KInH2O2 (Amm2)

KInH2O2 was built from NaLiH2O2 (Amm2; itself made from NaOH by substitution) by replacing Na by K, then replacing Li by In.

How was it computed?
We optimised the atoms and lattice with plane-wave PBE in VASP, keeping the symmetry. We then ran rSCAN (VASP) on the result. For comparison we relaxed it with the machine-learned potential SevenNet-l3i5.

Computing times, on virtual CPUs of a shared server
Method | k-points | One run
PBE (VASP) | 10×10×10 | 4.9 min on 2 CPUs
rSCAN (VASP) | 10×10×10 | 8.1 min on 4 CPUs
SevenNet-l3i5 | n/a | under 1 s on 1 CPU
One run is the wall time to compute the 6-atom cell from scratch, at fixed geometry with those k-points, plus any analysis of its bands, orbitals and charges, which differs between methods.

A machine-learned potential finds that this structure, once disturbed, distorts and gains at least 100 meV per atom.

What does the calculation predict?
Property | Method and value
Band gap (eV) | PBE gives 1.19, rSCAN gives 1.50
Formation energy (eV/atom) | PBE gives −1.011, SevenNet-l3i5 gives −1.025
Volume per atom (Å³) | PBE gives 16.13, SevenNet-l3i5 gives 14.87
Harmonic-mean electron mass (m_e) | PBE gives 0.599
Harmonic-mean hole mass (m_e) | PBE gives 0.40

In PBE the gap is indirect; the valence edge is mainly O p and In s.

What is known of its stability?
At 0 K, SevenNet-l3i5 finds it unstable, with imaginary vibration at the zone centre (down to 349i cm⁻¹).

Where are the atoms?
The crystal is orthorhombic (Amm2). Its primitive cell in fractional coordinates:
a, b, c = 3.994, 6.326, 6.326 Å; α, β, γ = 37.27°, 90°, 90°
H 0 0.9194 0.9194
H 0.5 0.0751 0.0751
In 0 0.6485 0.6485
O 0.5 0.1563 0.1563
O 0 0.838 0.838
K 0.5 0.3627 0.3627